Crystal record: MgLaNS (R3m)

MgLaNS was modelled from CaLaNS (R3m) by replacing Ca by Mg.

Method
VASP relaxed the cell in r2SCAN, with PBE PAW potentials (N, Mg, S, La), a 520 eV cutoff, Gaussian smearing of 0.02 eV. That geometry also served for the hybrid HSE06 (Quantum ESPRESSO). A copy was also relaxed with PBEsol (VASP).

Computing times, on virtual CPUs of a shared Intel Xeon server
Method | k-points | One run
r2SCAN (VASP) | 9×9×9 | not given
PBEsol (VASP) | 9×9×9 | not given
MGGAC (VASP) | 9×9×9 | not given
mBJ (VASP) | 9×9×9 | not given
HSE06 (Quantum ESPRESSO) | 5×5×5 | 18 min on 16 CPUs
One run is the wall time to compute the 4-atom cell from scratch, at fixed geometry with those k-points, plus any analysis of its bands, orbitals and charges, which differs between methods.

A machine-learned potential finds that this structure, once disturbed, distorts and gains at least 105 meV per atom. The HSE06 k-mesh misses a band edge, which was reached by a step of 0.35 eV along the r2SCAN bands. The formation energy's elemental references include the S8 molecule.

Properties
Property | r2SCAN | HSE06 | PBEsol
Band gap (eV) | 2.61 | 3.30 | 2.12
Formation energy (eV/atom) | −1.614 | n/a | −1.448
Volume per atom (Å³) | 18.34 | n/a | 17.91
Mean static permittivity | n/a | n/a | 21.9
Harmonic-mean electron mass (m_e) | 0.678 | n/a | 0.619
Long-wavelength refractive index | n/a | n/a | 2.71

In r2SCAN the gap is indirect; the valence edge is mainly N p. mBJ in the program VASP disagrees on the harmonic-mean electron mass, giving 0.987 m_e.

Stability
At 0 K, PBEsol finds it unstable against strain.

Structure
data_MgLaNS
_symmetry_space_group_name_H-M 'R3m'
_symmetry_Int_Tables_number 160
_cell_length_a 3.754
_cell_length_b 3.754
_cell_length_c 18.039
_cell_angle_alpha 90
_cell_angle_beta 90
_cell_angle_gamma 120
loop_
_atom_site_label
_atom_site_fract_x
_atom_site_fract_y
_atom_site_fract_z
N1 0 0 0.2552
S1 0 0 0.743
Mg1 0 0 0.0013
La1 0 0 0.5273